Relaxed structures: TiMoN

A uniaxial stress strained TiMoN along [100]. Positive strain is tensile. The atoms and the rest of the lattice relaxed, so that the only stress is the imposed one.

TiMoN (I41md), -2.4% uniaxial strain along [100], relaxed in PBEsol (VASP):
{"group": "Imm2", "cell": {"a": 4.09, "b": 4.215, "c": 8.235}, "sites": [["Mo", "2a", 0, 0, 0.4931], ["Mo", "2b", 0, 0.5, 0.2545], ["N", "2a", 0, 0, 0.2443], ["N", "2b", 0, 0.5, 0.0036], ["Ti", "2a", 0, 0, 0.9995], ["Ti", "2b", 0, 0.5, 0.7549]]}

TiMoN (I41md), -2.4% uniaxial strain along [100], relaxed in PBE (CP2K):
{"group": "Imm2", "cell": {"a": 4.134, "b": 4.264, "c": 8.296}, "sites": [["Mo", "2a", 0, 0, 0.493], ["Mo", "2b", 0, 0.5, 0.2567], ["N", "2a", 0, 0, 0.2434], ["N", "2b", 0, 0.5, 0.0041], ["Ti", "2a", 0, 0, 0.9983], ["Ti", "2b", 0, 0.5, 0.7544]]}

TiMoN (I41md), -1.2% uniaxial strain along [100], relaxed in PBEsol (VASP):
{"group": "Imm2", "cell": {"a": 4.14, "b": 4.204, "c": 8.154}, "sites": [["Mo", "2a", 0, 0, 0.4976], ["Mo", "2b", 0, 0.5, 0.2545], ["N", "2a", 0, 0, 0.2461], ["N", "2b", 0, 0.5, 0.0017], ["Ti", "2a", 0, 0, 0.9985], ["Ti", "2b", 0, 0.5, 0.7516]]}

TiMoN (I41md), -1.2% uniaxial strain along [100], relaxed in PBE (CP2K):
{"group": "Imm2", "cell": {"a": 4.185, "b": 4.252, "c": 8.206}, "sites": [["Mo", "2a", 0, 0, 0.4982], ["Mo", "2b", 0, 0.5, 0.2566], ["N", "2a", 0, 0, 0.2454], ["N", "2b", 0, 0.5, 0.002], ["Ti", "2a", 0, 0, 0.9971], ["Ti", "2b", 0, 0.5, 0.7506]]}

TiMoN (I41md), +1.2% uniaxial strain along [100], relaxed in PBEsol (VASP):
{"group": "Imm2", "cell": {"a": 4.176, "b": 4.241, "c": 8.046}, "sites": [["Mo", "2a", 0, 0, 0.4934], ["Mo", "2b", 0, 0.5, 0.248], ["N", "2a", 0, 0, 0.7492], ["N", "2b", 0, 0.5, 0.503], ["Ti", "2a", 0, 0, 0.002], ["Ti", "2b", 0, 0.5, 0.7544]]}

TiMoN (I41md), +1.2% uniaxial strain along [100], relaxed in PBE (CP2K):
{"group": "Imm2", "cell": {"a": 4.218, "b": 4.287, "c": 8.101}, "sites": [["Mo", "2a", 0, 0, 0.4916], ["Mo", "2b", 0, 0.5, 0.2474], ["N", "2a", 0, 0, 0.7489], ["N", "2b", 0, 0.5, 0.5035], ["Ti", "2a", 0, 0, 0.0029], ["Ti", "2b", 0, 0.5, 0.7557]]}

TiMoN (I41md), +2.4% uniaxial strain along [100], relaxed in PBEsol (VASP):
{"group": "Imm2", "cell": {"a": 4.163, "b": 4.291, "c": 8.024}, "sites": [["Mo", "2a", 0, 0, 0.4916], ["Mo", "2b", 0, 0.5, 0.2491], ["N", "2a", 0, 0, 0.748], ["N", "2b", 0, 0.5, 0.5041], ["Ti", "2a", 0, 0, 0.0015], ["Ti", "2b", 0, 0.5, 0.7556]]}

TiMoN (I41md), +2.4% uniaxial strain along [100], relaxed in PBE (CP2K):
{"group": "Imm2", "cell": {"a": 4.202, "b": 4.338, "c": 8.089}, "sites": [["Mo", "2a", 0, 0, 0.4898], ["Mo", "2b", 0, 0.5, 0.2493], ["N", "2a", 0, 0, 0.7475], ["N", "2b", 0, 0.5, 0.505], ["Ti", "2a", 0, 0, 0.0018], ["Ti", "2b", 0, 0.5, 0.7568]]}

TiMoN (I41md), +2.4% uniaxial strain along [100], other dimensions held, relaxed in PBEsol (VASP):
{"group": "Imm2", "cell": {"a": 4.19, "b": 4.291, "c": 8.078}, "sites": [["Mo", "2a", 0, 0, 0.4937], ["Mo", "2b", 0, 0.5, 0.2506], ["N", "2a", 0, 0, 0.7483], ["N", "2b", 0, 0.5, 0.5039], ["Ti", "2a", 0, 0, 0], ["Ti", "2b", 0, 0.5, 0.7535]]}

TiMoN (I41md), +2.4% uniaxial strain along [100], other dimensions held, relaxed in PBE (CP2K):
{"group": "Imm2", "cell": {"a": 4.236, "b": 4.338, "c": 8.12}, "sites": [["Mo", "2a", 0, 0, 0.4914], ["Mo", "2b", 0, 0.5, 0.2498], ["N", "2a", 0, 0, 0.748], ["N", "2b", 0, 0.5, 0.5046], ["Ti", "2a", 0, 0, 0.001], ["Ti", "2b", 0, 0.5, 0.7552]]}
